Relaxed structures: Pb5SSe4

In Pb5SSe4, a fraction x of the Se atoms was replaced by Te. Every composition used one cell of 10 atoms with 4 of these sites, and the atoms and the lattice relaxed.

Pb5SSe4 (Immm), relaxed in BLYP (SIESTA):
{"group": "Immm", "cell": {"a": 4.485, "b": 6.351, "c": 22.442}, "sites": [["Pb", "2a", 0, 0, 0], ["Pb", "4i", 0, 0, 0.2012], ["Pb", "4i", 0, 0, 0.4042], ["S", "2d", 0, 0.5, 0], ["Se", "4j", 0, 0.5, 0.1982], ["Se", "4j", 0, 0.5, 0.4002]]}

Pb5STeSe3 (Imm2), relaxed in PBEsol (VASP):
{"group": "Imm2", "cell": {"a": 4.332, "b": 6.153, "c": 21.675}, "sites": [["Pb", "2a", 0, 0, 0.0067], ["Pb", "2a", 0, 0, 0.2035], ["Pb", "2a", 0, 0, 0.4052], ["Pb", "2a", 0, 0, 0.5941], ["Pb", "2a", 0, 0, 0.7917], ["S", "2b", 0, 0.5, 0.0001], ["Se", "2b", 0, 0.5, 0.1939], ["Se", "2b", 0, 0.5, 0.6034], ["Se", "2b", 0, 0.5, 0.8023], ["Te", "2b", 0, 0.5, 0.3991]]}

Pb5STeSe3 (Imm2), relaxed in r2SCAN (VASP):
{"group": "Imm2", "cell": {"a": 4.386, "b": 6.232, "c": 21.956}, "sites": [["Pb", "2a", 0, 0, 0.0071], ["Pb", "2a", 0, 0, 0.204], ["Pb", "2a", 0, 0, 0.4061], ["Pb", "2a", 0, 0, 0.5952], ["Pb", "2a", 0, 0, 0.7923], ["S", "2b", 0, 0.5, 0.9997], ["Se", "2b", 0, 0.5, 0.1937], ["Se", "2b", 0, 0.5, 0.6022], ["Se", "2b", 0, 0.5, 0.801], ["Te", "2b", 0, 0.5, 0.3986]]}

Pb5STeSe3 (Imm2), relaxed in BLYP (SIESTA):
{"group": "Imm2", "cell": {"a": 4.525, "b": 6.426, "c": 23.229}, "sites": [["Pb", "2a", 0, 0, 0.0091], ["Pb", "2a", 0, 0, 0.2076], ["Pb", "2a", 0, 0, 0.4139], ["Pb", "2a", 0, 0, 0.6017], ["Pb", "2a", 0, 0, 0.7964], ["S", "2b", 0, 0.5, 0.9966], ["Se", "2b", 0, 0.5, 0.1904], ["Se", "2b", 0, 0.5, 0.5957], ["Se", "2b", 0, 0.5, 0.7949], ["Te", "2b", 0, 0.5, 0.3938]]}

Pb5STe2Se2 (Imm2), relaxed in HSE06 (VASP):
{"group": "Imm2", "cell": {"a": 4.421, "b": 6.298, "c": 22.24}, "sites": [["Pb", "2a", 0, 0, 0.2003], ["Pb", "2a", 0, 0, 0.4108], ["Pb", "2a", 0, 0, 0.594], ["Pb", "2a", 0, 0, 0.7936], ["Pb", "2a", 0, 0, 0.9904], ["S", "2b", 0, 0.5, 0.0045], ["Se", "2b", 0, 0.5, 0.2], ["Se", "2b", 0, 0.5, 0.3996], ["Te", "2b", 0, 0.5, 0.599], ["Te", "2b", 0, 0.5, 0.8078]]}

Pb5STe2Se2 (Imm2), relaxed in BLYP (SIESTA):
{"group": "Imm2", "cell": {"a": 4.571, "b": 6.5, "c": 23.673}, "sites": [["Pb", "2a", 0, 0, 0.1978], ["Pb", "2a", 0, 0, 0.4055], ["Pb", "2a", 0, 0, 0.5864], ["Pb", "2a", 0, 0, 0.7886], ["Pb", "2a", 0, 0, 0.9893], ["S", "2b", 0, 0.5, 0.0065], ["Se", "2b", 0, 0.5, 0.2041], ["Se", "2b", 0, 0.5, 0.4063], ["Te", "2b", 0, 0.5, 0.6044], ["Te", "2b", 0, 0.5, 0.811]]}

Pb5STe3Se (Imm2), unstable to distortion according to a learned potential, relaxed in PBEsol (VASP):
{"group": "Imm2", "cell": {"a": 4.425, "b": 6.29, "c": 22.164}, "sites": [["Pb", "2a", 0, 0, 0.0024], ["Pb", "2a", 0, 0, 0.2116], ["Pb", "2a", 0, 0, 0.4047], ["Pb", "2a", 0, 0, 0.5857], ["Pb", "2a", 0, 0, 0.7962], ["S", "2b", 0, 0.5, 0.9963], ["Se", "2b", 0, 0.5, 0.806], ["Te", "2b", 0, 0.5, 0.1925], ["Te", "2b", 0, 0.5, 0.3994], ["Te", "2b", 0, 0.5, 0.6052]]}

Pb5STe3Se (Imm2), unstable to distortion according to a learned potential, relaxed in r2SCAN (VASP):
{"group": "Imm2", "cell": {"a": 4.485, "b": 6.379, "c": 22.472}, "sites": [["Pb", "2a", 0, 0, 0.0024], ["Pb", "2a", 0, 0, 0.2116], ["Pb", "2a", 0, 0, 0.4051], ["Pb", "2a", 0, 0, 0.5866], ["Pb", "2a", 0, 0, 0.7967], ["S", "2b", 0, 0.5, 0.9963], ["Se", "2b", 0, 0.5, 0.8049], ["Te", "2b", 0, 0.5, 0.1932], ["Te", "2b", 0, 0.5, 0.3992], ["Te", "2b", 0, 0.5, 0.6039]]}

Pb5STe3Se (Imm2), unstable to distortion according to a learned potential, relaxed in BLYP (SIESTA):
{"group": "Imm2", "cell": {"a": 4.619, "b": 6.577, "c": 23.997}, "sites": [["Pb", "2a", 0, 0, 0.2013], ["Pb", "2a", 0, 0, 0.3927], ["Pb", "2a", 0, 0, 0.5798], ["Pb", "2a", 0, 0, 0.7945], ["Pb", "2a", 0, 0, 0.9986], ["S", "2b", 0, 0.5, 0.0041], ["Se", "2b", 0, 0.5, 0.8092], ["Te", "2b", 0, 0.5, 0.2035], ["Te", "2b", 0, 0.5, 0.4077], ["Te", "2b", 0, 0.5, 0.6086]]}

Pb5STe4 (Immm), unstable to distortion according to a learned potential, relaxed in PBEsol (VASP):
{"group": "Immm", "cell": {"a": 4.469, "b": 6.36, "c": 22.415}, "sites": [["Pb", "2a", 0, 0, 0], ["Pb", "4i", 0, 0, 0.2041], ["Pb", "4i", 0, 0, 0.4118], ["S", "2d", 0, 0.5, 0], ["Te", "4j", 0, 0.5, 0.1934], ["Te", "4j", 0, 0.5, 0.3988]]}

Pb5STe4 (Immm), unstable to distortion according to a learned potential, relaxed in r2SCAN (VASP):
{"group": "Immm", "cell": {"a": 4.531, "b": 6.451, "c": 22.729}, "sites": [["Pb", "2a", 0, 0, 0], ["Pb", "4i", 0, 0, 0.2037], ["Pb", "4i", 0, 0, 0.4115], ["S", "2d", 0, 0.5, 0], ["Te", "4j", 0, 0.5, 0.1941], ["Te", "4j", 0, 0.5, 0.3994]]}

Pb5STe4 (Immm), unstable to distortion according to a learned potential, relaxed in BLYP (SIESTA):
{"group": "Immm", "cell": {"a": 4.679, "b": 6.666, "c": 23.513}, "sites": [["Pb", "2a", 0, 0, 0], ["Pb", "4i", 0, 0, 0.2036], ["Pb", "4i", 0, 0, 0.4111], ["S", "2d", 0, 0.5, 0], ["Te", "4j", 0, 0.5, 0.1948], ["Te", "4j", 0, 0.5, 0.3998]]}
